Relaxed structures: Ti2WIn

One point defect at a time was put into Ti2WIn: Ti vacancy; W-on-Ti antisite; Ti-on-In antisite. The perfect cell has 32 atoms. Its lattice was held, and the atoms relaxed.

A neutral Ti vacancy in Ti2WIn (P4/mmm), 32-atom cell, relaxed in r2SCAN:
{"group": "I4mm", "cell": {"a": 9.316, "c": 12.834}, "sites": [["In", "8d", 0, 0.2388, 0.7548], ["In", "8d", 0, 0.2488, 0.2487], ["Ti", "2a", 0, 0, 0.1026], ["Ti", "2a", 0, 0, 0.3867], ["Ti", "2a", 0, 0, 0.6045], ["Ti", "4b", 0, 0.5, 0.1122], ["Ti", "4b", 0, 0.5, 0.3899], ["Ti", "8c", 0.2497, 0.2497, 0.1097], ["Ti", "8c", 0.25, 0.25, 0.3891], ["W", "8d", 0, 0.2494, 0.4987], ["W", "8d", 0, 0.2551, 0.0022]]}

A neutral Ti vacancy in Ti2WIn (P4/mmm), 32-atom cell, relaxed in PBEsol:
{"group": "I4mm", "cell": {"a": 9.239, "c": 12.74}, "sites": [["In", "8d", 0, 0.2383, 0.755], ["In", "8d", 0, 0.2489, 0.2486], ["Ti", "2a", 0, 0, 0.1031], ["Ti", "2a", 0, 0, 0.3864], ["Ti", "2a", 0, 0, 0.6045], ["Ti", "4b", 0, 0.5, 0.1125], ["Ti", "4b", 0, 0.5, 0.3898], ["Ti", "8c", 0.2497, 0.2497, 0.389], ["Ti", "8c", 0.2498, 0.2498, 0.1098], ["W", "8d", 0, 0.2495, 0.4988], ["W", "8d", 0, 0.2547, 0.0018]]}

A neutral Ti vacancy in Ti2WIn (P4/mmm), 32-atom cell, relaxed in r2SCAN+SOC:
{"group": "I4mm", "cell": {"a": 9.31, "c": 12.842}, "sites": [["In", "8d", 0, 0.2388, 0.7548], ["In", "8d", 0, 0.2489, 0.2486], ["Ti", "2a", 0, 0, 0.1032], ["Ti", "2a", 0, 0, 0.3866], ["Ti", "2a", 0, 0, 0.6047], ["Ti", "4b", 0, 0.5, 0.1123], ["Ti", "4b", 0, 0.5, 0.3897], ["Ti", "8c", 0.2498, 0.2498, 0.389], ["Ti", "8c", 0.2498, 0.2498, 0.1099], ["W", "8d", 0, 0.2494, 0.4988], ["W", "8d", 0, 0.2547, 0.002]]}

A neutral W-on-Ti antisite in Ti2WIn (P4/mmm), 32-atom cell, relaxed in r2SCAN:
{"group": "I4mm", "cell": {"a": 9.316, "c": 12.834}, "sites": [["In", "8d", 0, 0.2492, 0.2503], ["In", "8d", 0, 0.2497, 0.7498], ["Ti", "2a", 0, 0, 0.1101], ["Ti", "2a", 0, 0, 0.3905], ["Ti", "2a", 0, 0, 0.6115], ["Ti", "4b", 0, 0.5, 0.1109], ["Ti", "4b", 0, 0.5, 0.3895], ["Ti", "8c", 0.2494, 0.2494, 0.1109], ["Ti", "8c", 0.2497, 0.2497, 0.3887], ["W", "2a", 0, 0, 0.8921], ["W", "8d", 0, 0.2486, 0.9986], ["W", "8d", 0, 0.2502, 0.5004]]}

A neutral W-on-Ti antisite in Ti2WIn (P4/mmm), 32-atom cell, relaxed in PBEsol:
{"group": "I4mm", "cell": {"a": 9.239, "c": 12.74}, "sites": [["In", "8d", 0, 0.2492, 0.2504], ["In", "8d", 0, 0.25, 0.7497], ["Ti", "2a", 0, 0, 0.1101], ["Ti", "2a", 0, 0, 0.3905], ["Ti", "2a", 0, 0, 0.6116], ["Ti", "4b", 0, 0.5, 0.111], ["Ti", "4b", 0, 0.5, 0.3895], ["Ti", "8c", 0.2494, 0.2494, 0.1109], ["Ti", "8c", 0.2498, 0.2498, 0.3887], ["W", "2a", 0, 0, 0.8915], ["W", "8d", 0, 0.2491, 0.9988], ["W", "8d", 0, 0.2501, 0.5004]]}

A neutral W-on-Ti antisite in Ti2WIn (P4/mmm), 32-atom cell, relaxed in r2SCAN+SOC:
{"group": "I4mm", "cell": {"a": 9.31, "c": 12.842}, "sites": [["In", "8d", 0, 0.2492, 0.2504], ["In", "8d", 0, 0.2497, 0.7498], ["Ti", "2a", 0, 0, 0.1102], ["Ti", "2a", 0, 0, 0.3904], ["Ti", "2a", 0, 0, 0.6116], ["Ti", "4b", 0, 0.5, 0.1111], ["Ti", "4b", 0, 0.5, 0.3895], ["Ti", "8c", 0.2493, 0.2493, 0.1109], ["Ti", "8c", 0.2497, 0.2497, 0.3886], ["W", "2a", 0, 0, 0.8917], ["W", "8d", 0, 0.2486, 0.9985], ["W", "8d", 0, 0.2503, 0.5005]]}

A neutral Ti-on-In antisite in Ti2WIn (P4/mmm), 32-atom cell, relaxed in r2SCAN:
{"group": "I4/mmm", "cell": {"a": 9.316, "c": 12.834}, "sites": [["In", "2a", 0, 0, 0], ["In", "4c", 0, 0.5, 0], ["In", "8h", 0.2458, 0.2458, 0.5], ["Ti", "2b", 0, 0, 0.5], ["Ti", "16n", 0, 0.2485, 0.3621], ["Ti", "16n", 0, 0.2511, 0.1398], ["W", "4d", 0, 0.5, 0.25], ["W", "4e", 0, 0, 0.2581], ["W", "8f", 0.25, 0.25, 0.25]]}

A neutral Ti-on-In antisite in Ti2WIn (P4/mmm), 32-atom cell, relaxed in PBEsol:
{"group": "I4/mmm", "cell": {"a": 9.239, "c": 12.74}, "sites": [["In", "2a", 0, 0, 0], ["In", "4c", 0, 0.5, 0], ["In", "8h", 0.2458, 0.2458, 0.5], ["Ti", "2b", 0, 0, 0.5], ["Ti", "16n", 0, 0.2476, 0.3618], ["Ti", "16n", 0, 0.2508, 0.1394], ["W", "4d", 0, 0.5, 0.25], ["W", "4e", 0, 0, 0.2548], ["W", "8f", 0.25, 0.25, 0.25]]}

A neutral Ti-on-In antisite in Ti2WIn (P4/mmm), 32-atom cell, relaxed in r2SCAN+SOC:
{"group": "I4/mmm", "cell": {"a": 9.31, "c": 12.842}, "sites": [["In", "2a", 0, 0, 0], ["In", "4c", 0, 0.5, 0], ["In", "8h", 0.2456, 0.2456, 0.5], ["Ti", "2b", 0, 0, 0.5], ["Ti", "16n", 0, 0.2485, 0.3622], ["Ti", "16n", 0, 0.251, 0.1396], ["W", "4d", 0, 0.5, 0.25], ["W", "4e", 0, 0, 0.2577], ["W", "8f", 0.25, 0.25, 0.25]]}
